Relaxed structures: In2GaSb3

A uniaxial stress strained In2GaSb3 along [010]. Positive strain is tensile. Indices refer to the conventional cell of the ordered crystal (Imm2). On the cubic axes of the simpler crystal in which Ga and In aren't told apart, [010] is of the type <110>. The atoms and the rest of the lattice relaxed, so that the only stress is the imposed one.

In2GaSb3 (Imm2), -3% uniaxial strain along [010], relaxed in r2SCAN (VASP):
{"group": "Imm2", "cell": {"a": 4.54, "b": 13.195, "c": 6.514}, "sites": [["Ga", "2b", 0, 0.5, 0.9987], ["In", "4d", 0, 0.1639, 0.9974], ["Sb", "2a", 0, 0, 0.2747], ["Sb", "4d", 0, 0.3399, 0.2409]]}

In2GaSb3 (Imm2), -3% uniaxial strain along [010], relaxed in PBEsol (GPAW):
{"group": "Imm2", "cell": {"a": 4.511, "b": 13.099, "c": 6.46}, "sites": [["Ga", "2a", 0, 0, 0.9978], ["In", "4d", 0, 0.336, 0.9973], ["Sb", "2b", 0, 0.5, 0.2738], ["Sb", "4d", 0, 0.1604, 0.2418]]}

In2GaSb3 (Imm2), -4.5% uniaxial strain along [010], relaxed in r2SCAN (VASP):
{"group": "Imm2", "cell": {"a": 4.544, "b": 12.991, "c": 6.559}, "sites": [["Ga", "2b", 0, 0.5, 0.9976], ["In", "4d", 0, 0.1635, 0.996], ["Sb", "2a", 0, 0, 0.2762], ["Sb", "4d", 0, 0.3399, 0.2421]]}

In2GaSb3 (Imm2), -4.5% uniaxial strain along [010], relaxed in PBEsol (GPAW):
{"group": "Imm2", "cell": {"a": 4.514, "b": 12.896, "c": 6.506}, "sites": [["Ga", "2a", 0, 0, 0.9969], ["In", "4d", 0, 0.3364, 0.9959], ["Sb", "2b", 0, 0.5, 0.2754], ["Sb", "4d", 0, 0.1605, 0.243]]}

In2GaSb3 (Imm2), -4.5% uniaxial strain along [010], other dimensions held, relaxed in r2SCAN (VASP):
{"group": "Imm2", "cell": {"a": 4.531, "b": 12.991, "c": 6.423}, "sites": [["Ga", "2b", 0, 0.5, 0.9972], ["In", "4d", 0, 0.1637, 0.9962], ["Sb", "2a", 0, 0, 0.2764], ["Sb", "4d", 0, 0.34, 0.2419]]}

In2GaSb3 (Imm2), -4.5% uniaxial strain along [010], other dimensions held, relaxed in PBEsol (GPAW):
{"group": "Imm2", "cell": {"a": 4.502, "b": 12.896, "c": 6.369}, "sites": [["Ga", "2b", 0, 0.5, 0.0038], ["In", "4d", 0, 0.1638, 0.004], ["Sb", "2a", 0, 0, 0.7243], ["Sb", "4d", 0, 0.3396, 0.7571]]}
